Relaxed structures: Ga6AlP7

In Ga6AlP7, one P atom in 21 (site 3 of 7) was replaced by S, As or Te. All runs used one cell of 42 atoms, in which the atoms and the lattice relaxed.

Ga6AlP7 (R3m), relaxed in r2SCAN:
{"group": "R3m", "cell": {"a": 3.858, "c": 66.138}, "sites": [["Al", "3a", 0, 0, 0.7143], ["Ga", "3a", 0, 0, 0.1429], ["Ga", "3a", 0, 0, 0.2856], ["Ga", "3a", 0, 0, 0.4287], ["Ga", "3a", 0, 0, 0.5714], ["Ga", "3a", 0, 0, 0.8572], ["Ga", "3a", 0, 0, 0.9999], ["P", "3a", 0, 0, 0.0357], ["P", "3a", 0, 0, 0.1786], ["P", "3a", 0, 0, 0.3213], ["P", "3a", 0, 0, 0.4644], ["P", "3a", 0, 0, 0.6071], ["P", "3a", 0, 0, 0.7501], ["P", "3a", 0, 0, 0.8929]]}

Ga6AlP7 (R3m), relaxed in PBEsol:
{"group": "R3m", "cell": {"a": 3.849, "c": 65.99}, "sites": [["Al", "3a", 0, 0, 0.2857], ["Ga", "3a", 0, 0, 0.0001], ["Ga", "3a", 0, 0, 0.1428], ["Ga", "3a", 0, 0, 0.4286], ["Ga", "3a", 0, 0, 0.5712], ["Ga", "3a", 0, 0, 0.7144], ["Ga", "3a", 0, 0, 0.857], ["P", "3a", 0, 0, 0.1071], ["P", "3a", 0, 0, 0.2499], ["P", "3a", 0, 0, 0.3929], ["P", "3a", 0, 0, 0.5356], ["P", "3a", 0, 0, 0.6787], ["P", "3a", 0, 0, 0.8214], ["P", "3a", 0, 0, 0.9644]]}

Ga6AlP7 (R3m), relaxed in revPBE0:
{"group": "R3m", "cell": {"a": 3.88, "c": 66.5}, "sites": [["Al", "3a", 0, 0, 0.2857], ["Ga", "3a", 0, 0, 0], ["Ga", "3a", 0, 0, 0.1429], ["Ga", "3a", 0, 0, 0.4286], ["Ga", "3a", 0, 0, 0.5714], ["Ga", "3a", 0, 0, 0.7143], ["Ga", "3a", 0, 0, 0.8571], ["P", "3a", 0, 0, 0.1071], ["P", "3a", 0, 0, 0.25], ["P", "3a", 0, 0, 0.3929], ["P", "3a", 0, 0, 0.5357], ["P", "3a", 0, 0, 0.6786], ["P", "3a", 0, 0, 0.8214], ["P", "3a", 0, 0, 0.9642]]}

Ga6AlP7 (R3m), relaxed in HSE06:
{"group": "R3m", "cell": {"a": 3.866, "c": 66.266}, "sites": [["Al", "3a", 0, 0, 0.2857], ["Ga", "3a", 0, 0, 0], ["Ga", "3a", 0, 0, 0.1429], ["Ga", "3a", 0, 0, 0.4286], ["Ga", "3a", 0, 0, 0.5714], ["Ga", "3a", 0, 0, 0.7143], ["Ga", "3a", 0, 0, 0.8571], ["P", "3a", 0, 0, 0.1071], ["P", "3a", 0, 0, 0.25], ["P", "3a", 0, 0, 0.3929], ["P", "3a", 0, 0, 0.5357], ["P", "3a", 0, 0, 0.6786], ["P", "3a", 0, 0, 0.8214], ["P", "3a", 0, 0, 0.9642]]}

S substituting for P (site 3 of 7) in Ga6AlP7 (R3m), 1 in 21, relaxed in r2SCAN:
42
Lattice="-5.797 3.3313 0.0011 5.8105 3.3547 -0.0022 -1.9306 -1.1146 -22.011" pbc="T T T"
Ga -3.858 2.224 -22.001
Ga 0.01 2.232 -22.002
Ga 3.88 2.24 -22.003
P 0.002 0.001 -21.223
P -1.926 3.34 -21.223
P 1.943 3.348 -21.226
Ga 0.007 0.004 -18.865
Ga -1.921 3.343 -18.865
Ga 1.947 3.35 -18.866
P -1.929 1.112 -18.081
P 1.94 1.12 -18.082
P 0.012 4.46 -18.082
Ga -1.928 1.113 -15.723
Ga 1.941 1.121 -15.726
Ga 0.014 4.46 -15.726
P -3.864 2.222 -14.938
P 0.006 2.23 -14.94
P -1.922 5.568 -14.939
Ga -3.863 2.227 -12.584
Ga 0.016 2.236 -12.586
Ga -1.917 5.566 -12.585
P -0.005 0.007 -11.8
P -1.924 3.332 -11.8
P 1.951 3.353 -11.799
Ga -5.727 3.306 -9.467
Ga 1.879 3.311 -9.464
Ga -1.915 3.413 -9.468
S -1.932 1.11 -8.661
P -3.853 4.443 -8.637
P 0.007 4.467 -8.638
Ga -3.853 4.452 -6.276
Ga 0.015 4.462 -6.277
Ga -1.929 1.113 -6.209
P -3.868 2.224 -5.509
P 0.01 2.232 -5.515
P -1.922 5.563 -5.51
Al -3.86 2.22 -3.128
Al 0.003 2.228 -3.131
Al 3.875 2.241 -3.13
P -5.797 3.33 -2.363
P -1.929 3.34 -2.364
P 1.938 3.345 -2.366

S substituting for P (site 3 of 7) in Ga6AlP7 (R3m), 1 in 21, relaxed in PBEsol:
42
Lattice="-5.7833 3.3209 0 5.7989 3.348 0.0001 -1.9332 -1.1161 -21.963" pbc="T T T"
Ga -1.931 -1.115 -21.952
Ga -3.854 2.215 -21.952
Ga 0.005 2.223 -21.951
P -0.004 -0.002 -21.176
P -1.926 3.328 -21.176
P 1.934 3.337 -21.178
Ga 0.001 0.001 -18.823
Ga -1.921 3.33 -18.823
Ga 1.939 3.34 -18.824
P -1.93 1.105 -18.042
P 1.931 1.114 -18.043
P 0.008 4.445 -18.043
Ga -1.929 1.106 -15.689
Ga 1.932 1.116 -15.693
Ga 0.01 4.445 -15.693
P -3.862 2.212 -14.907
P 0.001 2.221 -14.909
P -1.922 5.549 -14.907
Ga -3.859 2.219 -12.56
Ga 0.015 2.228 -12.561
Ga -1.915 5.547 -12.56
P -0.011 0.005 -11.777
P -1.924 3.318 -11.777
P 1.945 3.343 -11.776
Ga -5.722 3.296 -9.447
Ga 1.881 3.306 -9.444
Ga -1.914 3.396 -9.447
S -1.931 1.105 -8.64
P -3.848 4.431 -8.614
P 0.007 4.451 -8.613
Ga -3.845 4.439 -6.258
Ga 0.015 4.45 -6.258
Ga -1.924 1.109 -6.196
P -3.862 2.216 -5.499
P 0.01 2.226 -5.502
P -1.918 5.546 -5.499
Al -3.85 2.213 -3.121
Al 0.003 2.222 -3.122
Al 3.868 2.238 -3.121
P -5.783 3.318 -2.355
P -1.925 3.331 -2.355
P 1.934 3.336 -2.356

S substituting for P (site 3 of 7) in Ga6AlP7 (R3m), 1 in 21, relaxed in HSE06:
42
Lattice="-5.8074 3.3509 0.002 5.8092 3.3539 -0.0041 -1.9249 -1.1113 -22.0662" pbc="T T T"
Ga -3.861 2.24 -22.063
Ga 0.011 2.241 -22.064
Ga 3.884 2.242 -22.067
P 0.01 0.006 -21.281
P -1.925 3.358 -21.281
P 1.947 3.359 -21.284
Ga 0.009 0.005 -18.917
Ga -1.926 3.357 -18.917
Ga 1.946 3.358 -18.919
P -1.927 1.122 -18.129
P 1.945 1.123 -18.131
P 0.01 4.475 -18.131
Ga -1.927 1.122 -15.764
Ga 1.945 1.123 -15.768
Ga 0.01 4.475 -15.768
P -3.864 2.239 -14.975
P 0.01 2.24 -14.977
P -1.926 5.591 -14.977
Ga -3.87 2.241 -12.615
Ga 0.013 2.242 -12.616
Ga -1.928 5.585 -12.617
P -0.001 0.008 -11.826
P -1.929 3.347 -11.826
P 1.952 3.361 -11.828
Ga -5.741 3.321 -9.483
Ga 1.882 3.321 -9.485
Ga -1.927 3.424 -9.485
S -1.931 1.12 -8.677
P -3.864 4.47 -8.653
P 0.006 4.475 -8.655
Ga -3.867 4.47 -6.286
Ga 0.005 4.473 -6.288
Ga -1.934 1.118 -6.222
P -3.873 2.239 -5.518
P 0.009 2.24 -5.523
P -1.931 5.583 -5.52
Al -3.868 2.232 -3.138
Al -0.002 2.233 -3.141
Al 3.873 2.239 -3.142
P -5.806 3.35 -2.373
P -1.935 3.354 -2.375
P 1.935 3.352 -2.378

As substituting for P (site 3 of 7) in Ga6AlP7 (R3m), 1 in 21, relaxed in r2SCAN:
42
Lattice="-5.7972 3.347 -0.0001 5.7972 3.347 0.0001 -1.9327 -1.1159 -22.0855" pbc="T T T"
Ga -3.865 2.23 -22.07
Ga 0.001 2.232 -22.07
Ga 3.863 2.232 -22.07
P 0 0 -21.286
P -1.933 3.347 -21.286
P 1.932 3.347 -21.283
Ga 0 -0.001 -18.925
Ga -1.933 3.347 -18.925
Ga 1.932 3.346 -18.923
P -1.932 1.116 -18.145
P 1.932 1.115 -18.141
P -0.001 4.463 -18.141
Ga -1.932 1.116 -15.785
Ga 1.932 1.115 -15.779
Ga 0 4.463 -15.779
P -3.863 2.23 -14.999
P -0.002 2.23 -14.999
P 3.865 2.234 -14.998
Ga -3.863 2.23 -12.637
Ga -0.002 2.23 -12.637
Ga 3.865 2.234 -12.637
P -5.791 3.343 -11.855
P 1.926 3.343 -11.854
P -1.933 3.354 -11.855
Ga -5.75 3.32 -9.495
Ga 1.885 3.32 -9.495
Ga -1.933 3.402 -9.495
As -1.933 1.116 -8.684
P 1.932 1.116 -8.682
P 0 4.463 -8.682
Ga -1.932 1.116 -6.256
Ga 1.932 1.116 -6.315
Ga 0 4.463 -6.315
P -3.873 2.236 -5.507
P 0.008 2.236 -5.507
P -1.932 5.569 -5.507
Al -3.87 2.234 -3.137
Al 0.005 2.234 -3.137
Al -1.932 5.572 -3.137
P -0.003 0.002 -2.352
P -1.932 3.343 -2.352
P 1.936 3.349 -2.352

As substituting for P (site 3 of 7) in Ga6AlP7 (R3m), 1 in 21, relaxed in PBEsol:
42
Lattice="-5.7845 3.3397 -0.0001 5.7846 3.3397 0.0002 -1.9286 -1.1135 -22.0374" pbc="T T T"
Ga -3.857 2.225 -22.019
Ga 0.001 2.227 -22.019
Ga 3.855 2.227 -22.019
P 0 0 -21.239
P -1.929 3.34 -21.239
P 1.927 3.339 -21.235
Ga -5.784 3.339 -18.883
Ga -1.929 3.34 -18.883
Ga 1.927 3.339 -18.88
P -1.928 1.113 -18.105
P 1.928 1.113 -18.1
P -0.001 4.453 -18.1
Ga -1.928 1.113 -15.752
Ga 1.928 1.113 -15.744
Ga 0 4.453 -15.744
P -3.854 2.225 -14.966
P -0.003 2.225 -14.966
P 3.856 2.23 -14.966
Ga -3.854 2.225 -12.611
Ga -0.003 2.225 -12.611
Ga 3.856 2.229 -12.611
P -5.779 3.336 -11.83
P -1.929 3.347 -11.83
P 1.922 3.336 -11.83
Ga -5.736 3.311 -9.477
Ga 1.879 3.311 -9.477
Ga -1.928 3.396 -9.477
As -1.928 1.113 -8.666
P 1.928 1.113 -8.664
P 0 4.453 -8.664
Ga 1.928 1.113 -6.302
Ga 0 4.453 -6.302
Ga -1.928 1.113 -6.241
P -3.866 2.232 -5.497
P 0.009 2.232 -5.497
P -1.928 5.556 -5.497
Al -3.862 2.23 -3.131
Al 0.006 2.23 -3.131
Al -1.928 5.559 -3.131
P -0.004 0.002 -2.343
P -1.928 3.335 -2.343
P 1.932 3.342 -2.343

As substituting for P (site 3 of 7) in Ga6AlP7 (R3m), 1 in 21, relaxed in revPBE0:
42
Lattice="-5.8302 3.366 0 5.8302 3.3661 0.0001 -1.9437 -1.1222 -22.2072" pbc="T T T"
Ga -3.887 2.243 -22.197
Ga 0.001 2.244 -22.196
Ga 3.886 2.245 -22.196
P 0 0 -21.409
P -1.944 3.366 -21.409
P 1.943 3.366 -21.406
Ga 0 0 -19.033
Ga -1.944 3.367 -19.033
Ga 1.943 3.366 -19.031
P -1.943 1.122 -18.247
P 1.943 1.122 -18.243
P 0 4.488 -18.243
Ga -1.943 1.122 -15.873
Ga 1.943 1.122 -15.867
Ga 0 4.488 -15.867
P -3.885 2.242 -15.082
P -0.002 2.243 -15.082
P 3.886 2.247 -15.082
Ga -3.885 2.243 -12.706
Ga -0.002 2.243 -12.706
Ga 3.887 2.246 -12.706
P -5.824 3.362 -11.918
P -1.944 3.373 -11.918
P 1.937 3.362 -11.918
Ga -5.783 3.338 -9.544
Ga 1.896 3.338 -9.544
Ga -1.943 3.421 -9.544
As -1.944 1.122 -8.727
P 1.943 1.122 -8.726
P 0 4.488 -8.726
Ga -1.943 1.122 -6.284
Ga 1.943 1.122 -6.342
Ga 0 4.488 -6.342
P -3.895 2.249 -5.531
P 0.008 2.249 -5.531
P -1.943 5.6 -5.531
Al -3.892 2.247 -3.154
Al 0.005 2.247 -3.155
Al -1.943 5.604 -3.154
P -0.003 0.002 -2.371
P -1.943 3.362 -2.371
P 1.947 3.368 -2.371

As substituting for P (site 3 of 7) in Ga6AlP7 (R3m), 1 in 21, relaxed in HSE06:
42
Lattice="-5.8096 3.3542 0 5.8097 3.3542 0.0001 -1.9368 -1.1182 -22.1286" pbc="T T T"
Ga -3.873 2.235 -22.117
Ga 0.001 2.237 -22.117
Ga 3.872 2.237 -22.117
P 0 0 -21.332
P -1.937 3.354 -21.332
P 1.936 3.354 -21.329
Ga 0 0 -18.965
Ga -1.937 3.355 -18.965
Ga 1.936 3.354 -18.963
P -1.936 1.118 -18.183
P 1.936 1.118 -18.178
P 0 4.472 -18.178
Ga -1.937 1.118 -15.817
Ga 1.936 1.118 -15.811
Ga 0 4.472 -15.811
P -3.871 2.235 -15.028
P -0.002 2.235 -15.028
P 3.873 2.239 -15.028
Ga -3.871 2.235 -12.661
Ga -0.002 2.235 -12.661
Ga 3.873 2.239 -12.661
P -5.804 3.351 -11.876
P -1.937 3.361 -11.876
P 1.93 3.351 -11.876
Ga -5.762 3.327 -9.511
Ga 1.889 3.327 -9.511
Ga -1.937 3.409 -9.511
As -1.937 1.118 -8.697
P 1.936 1.118 -8.695
P 0 4.472 -8.695
Ga -1.937 1.118 -6.262
Ga 1.937 1.118 -6.321
Ga 0 4.472 -6.321
P -3.882 2.241 -5.513
P 0.008 2.241 -5.513
P -1.937 5.581 -5.513
Al -3.878 2.239 -3.143
Al 0.005 2.239 -3.143
Al -1.937 5.584 -3.143
P -0.003 0.002 -2.362
P -1.937 3.35 -2.362
P 1.94 3.356 -2.362

Te substituting for P (site 3 of 7) in Ga6AlP7 (R3m), 1 in 21, relaxed in r2SCAN:
42
Lattice="-5.8302 3.3439 -0.0002 5.8494 3.3771 0.0005 -1.9513 -1.1266 -22.1436" pbc="T T T"
Ga -3.887 2.226 -22.105
Ga 0.008 2.241 -22.104
Ga 3.896 2.253 -22.104
P -0.006 -0.004 -21.339
P -1.943 3.352 -21.339
P 1.949 3.362 -21.332
Ga -5.83 3.343 -18.978
Ga -1.938 3.356 -18.978
Ga 1.954 3.365 -18.973
P -1.948 1.112 -18.209
P -3.886 4.466 -18.2
P 0.007 4.478 -18.2
Ga -1.945 1.114 -15.856
Ga -3.882 4.468 -15.841
Ga 0.01 4.48 -15.841
P -3.889 2.221 -15.071
P -0.006 2.233 -15.071
P 3.892 2.254 -15.071
Ga -3.883 2.229 -12.719
Ga 0.005 2.24 -12.719
Ga 3.901 2.255 -12.718
P -5.823 3.335 -11.944
P -1.941 3.366 -11.944
P 1.939 3.356 -11.945
Ga -5.61 3.227 -9.623
Ga 1.747 3.245 -9.624
Ga -1.928 3.604 -9.623
Te -1.946 1.113 -8.703
P -3.88 4.469 -8.686
P 0.013 4.482 -8.686
Ga 1.957 1.129 -6.28
Ga 0.02 4.485 -6.28
Ga -1.937 1.119 -6.022
P -3.916 2.246 -5.475
P 0.037 2.258 -5.476
P -1.93 5.561 -5.475
Al -3.898 2.239 -3.089
Al 0.023 2.25 -3.09
Al -1.927 5.581 -3.089
P -0.011 0.005 -2.338
P -1.938 3.343 -2.338
P 1.964 3.37 -2.337

Te substituting for P (site 3 of 7) in Ga6AlP7 (R3m), 1 in 21, relaxed in PBEsol:
42
Lattice="-5.8178 3.3374 -0.0011 5.8364 3.3696 0.0021 -1.9516 -1.1268 -22.0845" pbc="T T T"
Ga -3.883 2.219 -22.043
Ga 0.004 2.234 -22.042
Ga 3.884 2.246 -22.041
P -5.827 3.331 -21.283
P -1.943 3.343 -21.282
P 1.941 3.353 -21.273
Ga -5.821 3.334 -18.927
Ga -1.937 3.347 -18.926
Ga 1.946 3.355 -18.919
P -1.948 1.108 -18.162
P -3.881 4.454 -18.152
P 0.002 4.467 -18.151
Ga -1.945 1.109 -15.814
Ga -3.878 4.456 -15.798
Ga 0.006 4.468 -15.797
P -3.884 2.215 -15.033
P -0.01 2.226 -15.033
P 3.879 2.247 -15.031
Ga -3.88 2.223 -12.686
Ga 0.002 2.233 -12.686
Ga 3.888 2.247 -12.684
P -5.816 3.327 -11.916
P 1.932 3.347 -11.915
P -1.941 3.355 -11.915
Ga -5.602 3.219 -9.6
Ga 1.741 3.237 -9.598
Ga -1.927 3.594 -9.599
Te -1.945 1.109 -8.676
P -3.874 4.458 -8.658
P 0.009 4.471 -8.657
Ga 1.952 1.126 -6.261
Ga 0.018 4.475 -6.261
Ga -1.933 1.116 -6.001
P -3.911 2.243 -5.463
P 0.038 2.254 -5.463
P -1.927 5.547 -5.462
Al -3.889 2.236 -3.081
Al 0.025 2.246 -3.081
Al -1.923 5.569 -3.08
P -0.011 0.006 -2.329
P -1.934 3.336 -2.329
P 1.961 3.364 -2.328
